Ag3AlS4 (Pc)

This crystal was modelled from Cu3AlS4 (I-42m) by replacing Cu by Ag, then rearranging the Al and Ag atoms into a pattern of space group Pc.

How was it computed?
We optimised the atoms and lattice with plane-wave r2SCAN in VASP, keeping the symmetry. We then ran the hybrid HSE06 (VASP) on the result. For comparison we relaxed it with PBEsol (VASP).

Computing times, on virtual CPUs of a shared Intel Xeon server
Method | k-points | One run
r2SCAN (VASP) | 5×5×4 | not given
r2SCAN (GPAW) | 5×5×4 | 6.7 min on 8 CPUs
PBEsol (VASP) | 5×5×4 | not given
r2SCAN-L (VASP) | 5×5×4 | not given
HSE06 (VASP) | 6×6×4 | not given
HSE12s (VASP) | 6×6×4 | not given
One run is the wall time to compute the 16-atom cell from scratch, at fixed geometry with those k-points, plus any analysis of its bands, orbitals and charges, which differs between methods. HSE06 (VASP) takes its exact exchange from every second k-point along each axis.

The formation energy's elemental references include the S8 molecule. HSE06 tends to make a metal's bands too wide and its moments too large, so a GGA is often nearer to measurement. The density of states is a broadened average over interpolated bands, and can be 20% or more from the value at the Fermi level itself.

Where are the atoms?
The crystal is monoclinic (Pc). Its primitive cell in extended XYZ format, in Å:
16
Lattice="-2.7684 2.7684 5.5088 2.8338 -2.8338 5.5739 5.6598 5.6598 0" pbc="T T T"
Al 0.022 0.034 5.568
Al 2.765 0.009 2.814
Ag 0.072 5.55 5.493
Ag 0.013 0.019 0.075
Ag 2.874 2.787 5.484
Ag 2.909 5.619 2.739
Ag 0.012 2.786 2.83
Ag 2.903 5.585 8.239
S 1.418 -1.196 4.221
S 1.488 4.225 4.089
S 1.506 1.354 1.504
S 4.443 4.272 6.78
S 4.336 6.953 4.259
S 4.187 1.248 4.026
S 1.227 1.381 6.976
S 4.234 4.202 1.334

What does the calculation predict?
Property | Method and value
Formation energy (eV/atom) | r2SCAN gives −0.394, PBEsol gives −0.304
Volume per atom (Å³) | r2SCAN gives 21.96, PBEsol gives 21.30
Density of states within 0.4 eV of E_F (states/eV per atom) | r2SCAN gives 0.57, HSE06 gives 0.43, PBEsol gives 0.56

It has no band gap in r2SCAN, and the states at the Fermi level are mainly S p and Ag d. It has none in HSE06 or HSE12s either.

What is known of its stability?
At 0 K, the machine-learned potential PET-OMat-S finds no imaginary vibration in a supercell of 64 atoms. In r2SCAN another ordering, of space group Fmm2, lies 7 meV/atom lower.